Relaxed structures: Sc6As5Se

Films of Sc6As5Se with (010) faces were cut to different thicknesses. Each has the bulk's composition, and bare surfaces. Indices refer to the conventional cell of the ordered crystal (C2/m). On the cubic axes of the simpler crystal in which As and Se aren't told apart, (010) is of the type {110}. The in-plane lattice was held at the bulk's, and all atoms relaxed.

The (010) surface of Sc6As5Se (C2/m), 5.7 Å film, relaxed in r2SCAN:
12
Lattice="6.7029 0.0002 0 -2.2349 6.3194 0 0 0 16.882" pbc="T T F"
As 0 0 6.403
As 2.234 3.16 6.403
Sc 4.484 1.602 6.654
Sc -0.016 4.718 6.654
Se 3.351 0 8.441
Sc 1.096 1.595 8.441
As -1.117 3.16 8.441
Sc 3.372 4.725 8.441
Sc 4.484 1.602 10.228
Sc -0.016 4.718 10.228
As 0 0 10.479
As 2.234 3.16 10.479

The (010) surface of Sc6As5Se (C2/m), 5.7 Å film, relaxed in PBEsol:
12
Lattice="6.625 0.0001 0 -2.209 6.2447 0 0 0 16.882" pbc="T T F"
As 0 0 6.403
As 2.208 3.122 6.403
Sc 4.428 1.578 6.666
Sc -0.012 4.667 6.666
Se 3.312 0 8.441
Sc 1.088 1.573 8.441
As -1.104 3.122 8.441
Sc 3.328 4.672 8.441
Sc 4.428 1.578 10.216
Sc -0.012 4.667 10.216
As 0 0 10.479
As 2.208 3.122 10.479

The (010) surface of Sc6As5Se (C2/m), 11.5 Å film, relaxed in r2SCAN:
24
Lattice="6.7031 0.0002 0 -2.2349 6.3192 0 0 0 22.6177" pbc="T T F"
As 2.234 3.16 6.347
As 0 0 6.35
Sc 4.486 1.604 6.699
Sc -0.018 4.715 6.699
Sc 1.093 1.602 8.291
Sc 3.375 4.718 8.291
Se 3.352 0 8.441
As -1.117 3.16 8.455
As 0 0 10.276
As 2.234 3.16 10.305
Sc 4.483 1.61 10.464
Sc -0.015 4.71 10.464
Sc 1.103 1.55 12.154
Sc 3.365 4.77 12.154
As 3.352 0 12.313
As -1.117 3.16 12.342
As 0 0 14.163
Se 2.234 3.16 14.177
Sc 4.493 1.558 14.327
Sc -0.025 4.762 14.327
Sc 1.1 1.556 15.919
Sc 3.368 4.764 15.919
As 3.352 0 16.27
As -1.117 3.16 16.267

The (010) surface of Sc6As5Se (C2/m), 11.5 Å film, relaxed in PBEsol:
24
Lattice="6.625 0.0001 0 -2.209 6.2447 0 0 0 22.6177" pbc="T T F"
As 0 0 6.387
As 2.208 3.122 6.384
Sc 4.431 1.582 6.748
Sc -0.015 4.663 6.748
Sc 1.085 1.579 8.343
Sc 3.331 4.666 8.343
Se 3.312 0 8.49
As -1.104 3.122 8.5
As 0 0 10.283
As 2.208 3.122 10.307
Sc 4.429 1.583 10.462
Sc -0.013 4.661 10.462
Sc 1.092 1.539 12.156
Sc 3.324 4.706 12.156
As 3.312 0 12.311
As -1.104 3.122 12.334
As 0 0 14.118
Se 2.208 3.122 14.128
Sc 4.436 1.544 14.275
Sc -0.02 4.701 14.275
Sc 1.09 1.54 15.869
Sc 3.326 4.704 15.869
As 3.312 0 16.234
As -1.104 3.122 16.231

The (010) surface of Sc6As5Se (C2/m), 17.2 Å film, relaxed in r2SCAN:
36
Lattice="6.7031 0.0002 0 -2.2349 6.3192 0 0 0 28.3535" pbc="T T F"
As 0 0 6.324
As 2.234 3.16 6.322
Sc 4.486 1.604 6.657
Sc -0.018 4.716 6.657
Sc 1.092 1.601 8.268
Sc 3.376 4.718 8.268
Se 3.352 0 8.402
As -1.117 3.16 8.416
As 0 0 10.265
As 2.234 3.16 10.291
Sc 4.481 1.608 10.407
Sc -0.013 4.711 10.407
Sc 1.102 1.55 12.186
Sc 3.366 4.769 12.186
As 3.352 0 12.25
As -1.117 3.16 12.276
As 0 0 14.177
Sc 4.503 1.547 14.177
Se 2.234 3.16 14.177
Sc -0.035 4.773 14.177
As 3.352 0 16.103
As -1.117 3.16 16.077
Sc 1.102 1.55 16.167
Sc 3.366 4.769 16.167
Sc 4.481 1.608 17.947
Sc -0.013 4.711 17.947
As 0 0 18.088
As 2.234 3.16 18.062
As -1.117 3.16 19.938
Se 3.352 0 19.952
Sc 1.092 1.601 20.085
Sc 3.376 4.718 20.085
Sc 4.486 1.604 21.696
Sc -0.018 4.716 21.696
As 0 0 22.029
As 2.234 3.16 22.031

The (010) surface of Sc6As5Se (C2/m), 17.2 Å film, relaxed in PBEsol:
36
Lattice="6.625 0.0001 0 -2.209 6.2447 0 0 0 28.3535" pbc="T T F"
As 0 0 6.393
As 2.208 3.122 6.391
Sc 4.431 1.582 6.739
Sc -0.016 4.663 6.739
Sc 1.085 1.579 8.355
Sc 3.331 4.666 8.355
Se 3.312 0 8.481
As -1.104 3.122 8.492
As 0 0 10.308
As 2.208 3.122 10.332
Sc 4.427 1.582 10.443
Sc -0.011 4.663 10.443
Sc 1.09 1.537 12.22
Sc 3.326 4.708 12.22
As 3.312 0 12.275
As -1.104 3.122 12.297
As 0 0 14.177
Sc 4.444 1.535 14.177
Se 2.208 3.122 14.177
Sc -0.028 4.71 14.177
As 3.312 0 16.078
Sc 1.09 1.537 16.133
As -1.104 3.122 16.056
Sc 3.326 4.708 16.133
Sc 4.427 1.582 17.911
Sc -0.011 4.663 17.911
As 0 0 18.045
As 2.208 3.122 18.021
Se 3.312 0 19.873
As -1.104 3.122 19.862
Sc 1.085 1.579 19.998
Sc 3.331 4.666 19.998
Sc 4.431 1.582 21.614
Sc -0.016 4.663 21.614
As 0 0 21.96
As 2.208 3.122 21.962
